Relaxed structures: Rb2KAu3Bi2

One point defect at a time was put into Rb2KAu3Bi2: Rb-on-K antisite; Au vacancy. The perfect cell has 32 atoms. Its lattice was held, and the atoms relaxed.

Rb2KAu3Bi2 (R-3m), relaxed in PBEsol:
{"group": "R-3m", "cell": {"a": 6.342, "c": 22.183}, "sites": [["Au", "9d", 0, 0.5, 0.5], ["Bi", "6c", 0, 0, 0.2591], ["K", "3a", 0, 0, 0], ["Rb", "6c", 0, 0, 0.4209]]}

A neutral Rb-on-K antisite in Rb2KAu3Bi2 (R-3m), 32-atom cell, relaxed in r2SCAN:
{"group": "R-3m", "cell": {"a": 12.976, "c": 22.266}, "sites": [["Au", "18g", 0, 0.2488, 0.5], ["Au", "18h", 0.0847, 0.1694, 0.1672], ["Bi", "6c", 0, 0, 0.2566], ["Bi", "18h", 0.0013, 0.5007, 0.2579], ["K", "9e", 0, 0.5, 0], ["Rb", "3a", 0, 0, 0], ["Rb", "6c", 0, 0, 0.4208], ["Rb", "18h", 0.0003, 0.5001, 0.5787]]}

A neutral Rb-on-K antisite in Rb2KAu3Bi2 (R-3m), 32-atom cell, relaxed in PBEsol:
{"group": "R-3m", "cell": {"a": 12.683, "c": 22.183}, "sites": [["Au", "18g", 0, 0.2489, 0.5], ["Au", "18h", 0.084, 0.1679, 0.1668], ["Bi", "6c", 0, 0, 0.2585], ["Bi", "18h", 0.0009, 0.5004, 0.2592], ["K", "9e", 0, 0.5, 0], ["Rb", "3a", 0, 0, 0], ["Rb", "6c", 0, 0, 0.4206], ["Rb", "18h", 0, 0.5, 0.4211]]}

A neutral Au vacancy in Rb2KAu3Bi2 (R-3m), 32-atom cell, relaxed in r2SCAN (doubtful: the cell, or its vacuum, may be too small for this result):
{"group": "C2/m", "cell": {"a": 16.627, "b": 12.976, "c": 10.546, "beta": 107.95}, "sites": [["Au", "2b", 0, 0.5, 0], ["Au", "4f", 0.25, 0.25, 0.5], ["Au", "8j", 0.1194, 0.3689, 0.2438], ["Au", "8j", 0.122, 0.1331, 0.2802], ["Bi", "4i", 0.0004, 0, 0.7051], ["Bi", "4i", 0.0078, 0.5, 0.7428], ["Bi", "8j", 0.2457, 0.2542, 0.7613], ["K", "4h", 0, 0.2438, 0.5], ["K", "4i", 0.2159, 0.5, 0.019], ["Rb", "4i", 0.1726, 0.5, 0.5826], ["Rb", "4i", 0.1827, 0, 0.5959], ["Rb", "8j", 0.0784, 0.2336, 0.9186]]}

A neutral Au vacancy in Rb2KAu3Bi2 (R-3m), 32-atom cell, relaxed in PBEsol (doubtful: the cell, or its vacuum, may be too small for this result):
{"group": "C2/m", "cell": {"a": 16.502, "b": 12.683, "c": 10.407, "beta": 108.94}, "sites": [["Au", "2a", 0, 0, 0], ["Au", "4f", 0.25, 0.25, 0.5], ["Au", "8j", 0.1179, 0.1307, 0.2391], ["Au", "8j", 0.1223, 0.3685, 0.2848], ["Bi", "4i", 0.0012, 0.5, 0.6924], ["Bi", "4i", 0.0102, 0, 0.7414], ["Bi", "8j", 0.2466, 0.2439, 0.7645], ["K", "4h", 0, 0.2522, 0.5], ["K", "4i", 0.218, 0, 0.0146], ["Rb", "4i", 0.1719, 0, 0.5811], ["Rb", "4i", 0.1864, 0.5, 0.6013], ["Rb", "8j", 0.0777, 0.2689, 0.9159]]}
